Relaxed structures: Li2Si2O5

In Li2Si2O5, one O atom in 20 (2-fold site) was replaced by N or Cl. All runs used one cell of 36 atoms, in which the atoms and the lattice relaxed.

Li2Si2O5 (Ccc2), relaxed in LDA (VASP):
{"group": "Ccc2", "cell": {"a": 5.748, "b": 14.547, "c": 4.736}, "sites": [["Li", "8d", 0.1515, 0.0568, 0.5951], ["O", "4c", 0.25, 0.25, 0.0346], ["O", "8d", 0.0978, 0.3638, 0.4342], ["O", "8d", 0.1663, 0.0701, 0.9951], ["Si", "8d", 0.157, 0.3529, 0.0946]]}

N substituting for O (2-fold site) in Li2Si2O5 (Ccc2), 1 in 20, spin-polarized, relaxed in LDA (VASP):
{"group": "C2", "cell": {"a": 11.573, "b": 9.482, "c": 7.838, "beta": 112.13}, "sites": [["Li", "4c", 0.1449, 0.2989, 0.8841], ["Li", "4c", 0.1455, 0.7966, 0.8872], ["Li", "4c", 0.2021, 0.0471, 0.1135], ["Li", "4c", 0.2067, 0.5505, 0.1166], ["N", "2b", 0, 0.499, 0.5], ["O", "2b", 0, 0.0225, 0.5], ["O", "4c", 0.0201, 0.2168, 0.2667], ["O", "4c", 0.0212, 0.7164, 0.2679], ["O", "4c", 0.1179, 0.9675, 0.275], ["O", "4c", 0.1182, 0.4672, 0.2652], ["O", "4c", 0.1306, 0.9966, 0.8597], ["O", "4c", 0.1317, 0.5002, 0.8607], ["O", "4c", 0.2024, 0.247, 0.1378], ["O", "4c", 0.205, 0.7501, 0.1436], ["O", "4c", 0.2497, 0.7675, 0.5029], ["Si", "4c", 0.0017, 0.5464, 0.7072], ["Si", "4c", 0.0039, 0.0482, 0.706], ["Si", "4c", 0.1524, 0.2969, 0.2903], ["Si", "4c", 0.1534, 0.7981, 0.2953]]}

Cl substituting for O (2-fold site) in Li2Si2O5 (Ccc2), 1 in 20, spin-polarized, relaxed in LDA (VASP):
{"group": "C2", "cell": {"a": 11.708, "b": 9.394, "c": 8.232, "beta": 114.16}, "sites": [["Cl", "2b", 0, 0.5107, 0.5], ["Li", "4c", 0.1377, 0.2948, 0.9062], ["Li", "4c", 0.1429, 0.7982, 0.8953], ["Li", "4c", 0.2178, 0.0279, 0.1082], ["Li", "4c", 0.2253, 0.5644, 0.1424], ["O", "2b", 0, 0.0452, 0.5], ["O", "4c", 0.0285, 0.2205, 0.2603], ["O", "4c", 0.029, 0.7142, 0.223], ["O", "4c", 0.1232, 0.4966, 0.9194], ["O", "4c", 0.1235, 0.9982, 0.8504], ["O", "4c", 0.1251, 0.9713, 0.2982], ["O", "4c", 0.1386, 0.4607, 0.2577], ["O", "4c", 0.2182, 0.2279, 0.1507], ["O", "4c", 0.2272, 0.7764, 0.1634], ["O", "4c", 0.2422, 0.7569, 0.5032], ["Si", "4c", 0.0025, 0.0545, 0.3033], ["Si", "4c", 0.006, 0.5412, 0.2357], ["Si", "4c", 0.1628, 0.8036, 0.2981], ["Si", "4c", 0.1672, 0.2875, 0.2893]]}
